Relaxed structures: ZrTiGe2Si2

Films of ZrTiGe2Si2 with (100) faces were cut to different thicknesses. Each has the bulk's composition, and bare surfaces. Indices refer to the conventional cell of the ordered crystal (C2). The in-plane lattice was held at the bulk's, and all atoms relaxed.

ZrTiGe2Si2 (C2), relaxed in PBEsol (VASP):
{"group": "C2", "cell": {"a": 5.013, "b": 8.579, "c": 5.085, "beta": 119.48}, "sites": [["Ge", "2a", 0, 0.1627, 0], ["Ge", "2b", 0, 0.5849, 0.5], ["Si", "2a", 0, 0.8427, 0], ["Si", "2b", 0, 0.9106, 0.5], ["Ti", "2a", 0, 0.4985, 0], ["Zr", "2b", 0, 0.2506, 0.5]]}

The (100) surface of ZrTiGe2Si2 (C2), 4.4 Å film, relaxed in PBEsol (VASP):
12
Lattice="5.0851 0 0 0 8.5792 0 0 0 15.1826" pbc="T T F"
Ge 1.502 6.081 5.509
Ge 3.753 0.542 6.067
Ti 1.192 8.429 6.461
Si 0.712 4.187 6.773
Zr 3.98 6.465 6.994
Si 2.251 2.178 7.157
Si 1.455 6.468 8.026
Zr 4.812 2.176 8.188
Si 2.995 8.476 8.41
Ti 2.514 4.139 8.721
Ge 5.039 4.832 9.116
Ge 2.204 1.791 9.674

The (100) surface of ZrTiGe2Si2 (C2), 6.5 Å film, relaxed in PBEsol (VASP):
18
Lattice="5.0851 0 0 0 8.5792 0 0 0 17.3652" pbc="T T F"
Ge 3.786 0.697 6.359
Ge 1.264 5.76 6.49
Zr 3.78 6.514 6.465
Si 4.005 3.747 6.612
Ti 1.218 0.019 6.662
Si 1.745 2.667 6.699
Ge 2.471 1.195 8.683
Zr 5.014 2.112 8.683
Ti 2.471 4.326 8.683
Ge 5.014 5.071 8.683
Si 2.471 7.166 8.683
Si 5.014 7.81 8.683
Ti 3.724 0.019 10.703
Si 3.197 2.667 10.666
Si 0.938 3.747 10.753
Ge 3.678 5.76 10.875
Zr 1.162 6.514 10.9
Ge 1.156 0.697 11.006

The (100) surface of ZrTiGe2Si2 (C2), 8.7 Å film, relaxed in PBEsol (VASP):
24
Lattice="5.0851 0 0 0 8.5792 0 0 0 19.5478" pbc="T T F"
Ge 3.808 0.645 6.399
Si 4.011 3.803 6.489
Ge 1.267 5.868 6.533
Zr 3.774 6.522 6.503
Ti 1.231 0.023 6.74
Si 1.98 2.534 6.694
Zr 5.037 2.18 8.519
Ti 2.468 4.29 8.635
Ge 5.057 5.04 8.59
Si 2.397 7.206 8.721
Si 4.915 7.817 8.729
Ge 2.512 1.259 8.825
Ge 3.666 5.548 10.723
Si 3.781 2.916 10.826
Si 1.263 3.528 10.819
Ti 3.709 0 10.913
Ge 1.12 0.75 10.958
Zr 1.14 6.47 11.029
Ti 4.947 4.312 12.808
Si 4.198 6.823 12.854
Ge 4.91 1.578 13.015
Zr 2.403 2.232 13.044
Ge 2.37 4.934 13.148
Si 2.166 8.093 13.059
